Relaxed structures: SnPS3

Sheets with different numbers of (0001) layers were taken from layered SnPS3, stacked as in the bulk. Indices refer to the conventional cell of the ordered crystal (R-3). Each sheet stands free in vacuum, and its atoms and in-plane lattice relaxed.

A sheet of SnPS3 (R-3), 1 layer, relaxed in r2SCAN+rVV10 (VASP):
10
Lattice="6.5739 0 0 -3.2869 5.6932 0 0 0 16.3653" pbc="T T F"
S -0.556 1.927 6.516
S 1.896 4.248 6.516
S -1.34 5.211 6.516
P 0 3.795 7.077
Sn 3.287 1.898 7.782
Sn 0 0 8.583
P 0 3.795 9.288
S 1.34 2.38 9.849
S -1.896 3.343 9.849
S 0.556 5.664 9.849

A sheet of SnPS3 (R-3), 2 layers, relaxed in r2SCAN+rVV10 (VASP):
20
Lattice="6.5774 0 0 -3.2887 5.6962 0 0 0 22.7348" pbc="T T F"
S -0.566 1.93 6.482
S 1.901 4.241 6.482
S -1.335 5.221 6.482
P 0 3.797 7.036
Sn 3.289 1.899 7.745
Sn 0 0 8.565
P 0 3.797 9.245
S 1.326 2.372 9.813
S -1.898 3.362 9.813
S 0.571 5.659 9.813
S 1.898 0.436 12.922
S 5.251 1.426 12.922
S 2.717 3.835 12.922
P 0 0 13.49
Sn 0 3.797 14.17
Sn 3.289 1.899 14.99
P 0 0 15.699
S 0.566 1.868 16.252
S -1.954 4.272 16.252
S 1.388 5.252 16.252

A sheet of SnPS3 (R-3), 3 layers, relaxed in r2SCAN+rVV10 (VASP):
30
Lattice="6.5774 0 0 -3.2887 5.6962 0 0 0 29.1043" pbc="T T F"
S -0.565 1.929 6.452
S 1.901 4.242 6.452
S -1.335 5.221 6.452
P 0 3.797 7.005
Sn 3.289 1.899 7.712
Sn 0 0 8.536
P 0 3.797 9.214
S 1.327 2.372 9.782
S -1.898 3.361 9.782
S 0.571 5.659 9.782
S 1.901 0.431 12.888
S 5.253 1.431 12.888
S 2.712 3.834 12.888
P 0 0 13.448
Sn 0 3.797 14.126
Sn 3.289 1.899 14.979
P 0 0 15.656
S 0.577 1.862 16.216
S -1.965 4.265 16.216
S 1.388 5.265 16.216
S 2.718 0.037 19.322
S 5.186 2.335 19.322
S 1.962 3.324 19.322
P 3.289 1.899 19.89
Sn 0 0 20.568
Sn 0 3.797 21.392
P 3.289 1.899 22.1
S 4.624 0.475 22.653
S 1.388 1.454 22.653
S 3.854 3.767 22.653

A sheet of SnPS3 (R-3), 3 layers, relaxed in rev-vdW-DF2 (VASP):
30
Lattice="6.5814 0 0 -3.2907 5.6996 0 0 0 29.1043" pbc="T T F"
S -0.575 1.915 6.421
S 1.919 4.244 6.421
S -1.344 5.24 6.421
P 0 3.8 6.979
Sn 3.291 1.9 7.659
Sn 0 0 8.563
P 0 3.8 9.213
S 1.336 2.359 9.79
S -1.916 3.363 9.79
S 0.579 5.677 9.79
S 1.919 0.435 12.867
S 5.245 1.444 12.867
S 2.708 3.821 12.867
P 0 0 13.435
Sn 0 3.8 14.085
Sn 3.291 1.9 15.019
P 0 0 15.669
S 0.583 1.879 16.238
S -1.955 4.255 16.238
S 1.372 5.265 16.238
S 2.711 0.022 19.315
S 5.206 2.337 19.315
S 1.954 3.34 19.315
P 3.291 1.9 19.891
Sn 0 0 20.541
Sn 0 3.8 21.445
P 3.291 1.9 22.125
S 4.635 0.46 22.683
S 1.371 1.456 22.683
S 3.866 3.784 22.683
